Trigonal Ga5Al2P5Sb2 from first principles

This crystal was built from Ga5Al2As5Sb2 (R3m; itself made from GaAs by substitution) by replacing As by P.

We optimised the atoms and lattice with plane-wave r2SCAN in VASP, keeping the symmetry. We then ran the hybrid HSE06 (VASP) on the result. For comparison we relaxed it with PBEsol (VASP).

Computing times, on virtual CPUs of a shared Intel Xeon server
Method | k-points | One run
r2SCAN (VASP) | 7×7×7 | 3.9 min on 8 CPUs
PBEsol (VASP) | 7×7×7 | 3.6 min on 4 CPUs
TASK (VASP) | 7×7×7 | 6 min on 4 CPUs
HSE06 (VASP) | 4×4×4 | 48 min on 16 CPUs
One run is the wall time to compute the 14-atom cell from scratch, at fixed geometry with those k-points, plus any analysis of its bands, orbitals and charges, which differs between methods.

Spin-orbit coupling is left out of the properties listed below, though the crystal holds Sb. The formation energy's elemental references include orthorhombic P.

data_Ga5Al2P5Sb2
_symmetry_space_group_name_H-M 'R3m'
_symmetry_Int_Tables_number 160
_cell_length_a 3.997
_cell_length_b 3.997
_cell_length_c 68.812
_cell_angle_alpha 90
_cell_angle_beta 90
_cell_angle_gamma 120
loop_
_atom_site_label
_atom_site_fract_x
_atom_site_fract_y
_atom_site_fract_z
Al1 0 0 0.1428
Al2 0 0 0.2873
Ga1 0 0 0.999
Ga2 0 0 0.7196
Ga3 0 0 0.4311
Ga4 0 0 0.8547
Ga5 0 0 0.5663
P1 0 0 0.7537
P2 0 0 0.4656
P3 0 0 0.1772
P4 0 0 0.889
P5 0 0 0.3216
Sb1 0 0 0.0375
Sb2 0 0 0.6047

Property | r2SCAN | HSE06 | PBEsol
Band gap (eV) | 0.11 | 0.52 | 0.00
Formation energy (eV/atom) | −0.400 | n/a | −0.279
Volume per atom (Å³) | 22.66 | n/a | 22.52

The r2SCAN gap is so narrow that the bands may be crossed or inverted.

At 0 K, the machine-learned potential MACE-MPA-0 finds no imaginary vibration in a supercell of 56 atoms.